Trigonal SrAu2S2 from first principles

This crystal was derived from SrAg2S2 (P-3m1) by replacing Ag by Au.

VASP relaxed the cell in r2SCAN, with PBE PAW potentials (S, Sr_sv, Au), a 500 eV cutoff, Gaussian smearing of 0.02 eV. A copy was also relaxed with PBEsol (VASP), the machine-learned potential PET-OMAD-S and MS0 (VASP).

Computing times, on virtual CPUs of a shared AMD EPYC server
Method | k-points | One run
r2SCAN (VASP) | 7×7×4 | not given
r2SCAN (GPAW) | 7×7×4 | not given
PBEsol (VASP) | 7×7×4 | not given
TPSS (Quantum ESPRESSO) | 7×7×4 | 13 min on 2 CPUs
MS0 (VASP) | 7×7×4 | not given
HSE06 (Quantum ESPRESSO) | 4×4×2 | 14 min on 12 CPUs
r2SCAN50 (VASP) | 4×4×2 | not given
PET-OMAD-S | n/a | under 1 s on 1 CPU
One run is the wall time to compute the 5-atom cell from scratch, at fixed geometry with those k-points, plus any analysis of its bands, orbitals and charges, which differs between methods.

A machine-learned potential finds that this structure, once disturbed, distorts and gains at least 14 meV per atom. The formation energy's elemental references include the S8 molecule. MS0 is the first meta-GGA “made simple”.

The crystal is trigonal (P-3m1). Its primitive cell in extended XYZ format, in Å:
5
Lattice="4.2698 0 0 -2.1349 3.6977 0 0 0 7.2646" pbc="T T T"
S 0 2.465 5.385
S 2.135 1.233 1.88
Sr 0 0 0
Au 0 2.465 2.196
Au 2.135 1.233 5.069

At 0 K, PBEsol finds it unstable against strain.

Property | Method and value
Formation energy (eV/atom) | r2SCAN gives −0.810, PBEsol gives −0.706, PET-OMAD-S gives −0.697, MS0 gives −0.683
Volume per atom (Å³) | r2SCAN gives 22.94, PBEsol gives 21.96, PET-OMAD-S gives 22.26, MS0 gives 23.56
Highest TO phonon at Γ (cm⁻¹) | PBEsol gives 179, PET-OMAD-S gives 180

It has no band gap in r2SCAN. r2SCAN50 typically makes a semiconductor's gap 2.2 eV too wide. The hybrid r2SCAN50 in the program VASP disagrees on the band gap, giving 2.43 eV.